Relaxed structures: Pt2SSe3

One point defect at a time was put into Pt2SSe3: Se vacancy (site 2 of 3); Pt vacancy (site 1 of 3); S interstitial. The perfect cell has 36 atoms. Its lattice was held, and the atoms relaxed.

Pt2SSe3 (P-3m1), relaxed in PBE+D3(BJ):
{"group": "P-3m1", "cell": {"a": 3.724, "c": 19.106}, "sites": [["Pt", "1a", 0, 0, 0], ["Pt", "1b", 0, 0, 0.5], ["Pt", "2c", 0, 0, 0.2567], ["S", "2d", "1/3", "2/3", 0.3175], ["Se", "2d", "1/3", "2/3", 0.0685], ["Se", "2d", "1/3", "2/3", 0.568], ["Se", "2d", "1/3", "2/3", 0.8106]]}

A neutral Se vacancy (site 2 of 3) in Pt2SSe3 (P-3m1), 36-atom cell, relaxed in PBE+D3(BJ):
{"group": "P31m", "cell": {"a": 6.449, "c": 19.106}, "sites": [["Pt", "3c", 0, 0.3264, 0.0007], ["Pt", "3c", 0, 0.3337, 0.4999], ["Pt", "3c", 0, 0.334, 0.2552], ["Pt", "3c", 0, 0.3349, 0.7449], ["S", "1a", 0, 0, 0.6856], ["S", "2b", "1/3", "2/3", 0.6842], ["S", "3c", 0, 0.6689, 0.3156], ["Se", "1a", 0, 0, 0.1848], ["Se", "1a", 0, 0, 0.4317], ["Se", "2b", "1/3", "2/3", 0.1884], ["Se", "2b", "1/3", "2/3", 0.4319], ["Se", "2b", "1/3", "2/3", 0.933], ["Se", "3c", 0, 0.6668, 0.568], ["Se", "3c", 0, 0.6697, 0.813], ["Se", "3c", 0, 0.6765, 0.0665]]}

A neutral Pt vacancy (site 1 of 3) in Pt2SSe3 (P-3m1), 36-atom cell, relaxed in PBE+D3(BJ):
{"group": "P-31m", "cell": {"a": 6.449, "c": 19.106}, "sites": [["Pt", "1b", 0, 0, 0.5], ["Pt", "2c", "1/3", "2/3", 0], ["Pt", "2d", "1/3", "2/3", 0.5], ["Pt", "2e", 0, 0, 0.2526], ["Pt", "4h", "1/3", "2/3", 0.2515], ["S", "6k", 0, 0.3336, 0.3118], ["Se", "6k", 0, 0.3333, 0.5684], ["Se", "6k", 0, 0.3358, 0.817], ["Se", "6k", 0, 0.3382, 0.0686]]}

A neutral S interstitial in Pt2SSe3 (P-3m1), 36-atom cell, relaxed in PBE+D3(BJ):
37
Lattice="0 6.4495 0 -5.5854 3.2247 0 0 0 19.1055" pbc="T T T"
Pt -5.556 3.208 0.16
Pt -1.845 3.217 0.16
Pt -3.709 6.439 0.16
Se -3.706 2.139 1.446
Se -5.576 5.363 1.437
Se -1.847 5.372 1.437
Se -1.88 1.086 3.524
Se -3.743 4.311 3.529
Se -0.02 4.311 3.529
Pt -0.022 0.013 4.787
Pt -1.886 3.24 4.787
Pt -3.749 6.463 4.787
S -3.751 2.166 5.927
S -0.03 2.164 5.926
S -1.889 5.393 5.926
Se -1.918 1.107 7.903
Se -3.795 4.34 7.928
Se -0.071 4.341 7.928
Pt -0.073 0.042 9.196
Pt -1.937 3.255 9.181
Pt -3.787 6.499 9.181
Se -3.819 2.205 10.499
Se -0.041 2.23 10.474
Se -1.952 5.37 10.474
S -0.892 0.515 12.626
S -2.516 1.452 13.239
S -3.616 4.348 13.397
S -5.574 7.407 13.397
Pt -5.405 3.121 14.53
Pt -1.873 3.252 14.618
Pt -3.753 6.445 14.618
Se -0.022 2.051 15.818
Se -1.787 5.442 15.818
Se -3.688 2.129 15.995
Se -1.827 1.055 17.985
Se -3.696 4.292 17.976
Se -5.565 7.504 17.976
